Relaxed structures: Cs2SnCl6

In Cs2SnCl6, every Sn atom was replaced by Ti, Ge or Pb. Each began in the structure of Cs2SnCl6, and the atoms and the lattice relaxed within its symmetry.

Cs2SnCl6 (Fm-3m), relaxed in r2SCAN (VASP):
{"group": "Fm-3m", "cell": {"a": 10.464}, "sites": [["Cl", "24e", 0, 0, 0.2345], ["Cs", "8c", 0.25, 0.25, 0.25], ["Sn", "4a", 0, 0, 0]]}

Cs2GeCl6 (Fm-3m), relaxed in r2SCAN (VASP):
{"group": "Fm-3m", "cell": {"a": 10.322}, "sites": [["Cl", "24e", 0, 0, 0.2243], ["Cs", "8c", 0.25, 0.25, 0.25], ["Ge", "4a", 0, 0, 0]]}

Cs2PbCl6 (Fm-3m), relaxed in r2SCAN (VASP):
{"group": "Fm-3m", "cell": {"a": 10.545}, "sites": [["Cl", "24e", 0, 0, 0.2416], ["Cs", "8c", 0.25, 0.25, 0.25], ["Pb", "4a", 0, 0, 0]]}

Cs2GeCl6 (Fm-3m), held on the lattice of Cs2SnCl6, relaxed in r2SCAN (VASP):
{"group": "Fm-3m", "cell": {"a": 10.465}, "sites": [["Cl", "24e", 0, 0, 0.2215], ["Cs", "8c", 0.25, 0.25, 0.25], ["Ge", "4a", 0, 0, 0]]}

Cs2GeCl6 (Fm-3m), held on the lattice of Cs2SnCl6, relaxed in PBEsol (VASP):
{"group": "Fm-3m", "cell": {"a": 10.348}, "sites": [["Cl", "24e", 0, 0, 0.2235], ["Cs", "8c", 0.25, 0.25, 0.25], ["Ge", "4a", 0, 0, 0]]}
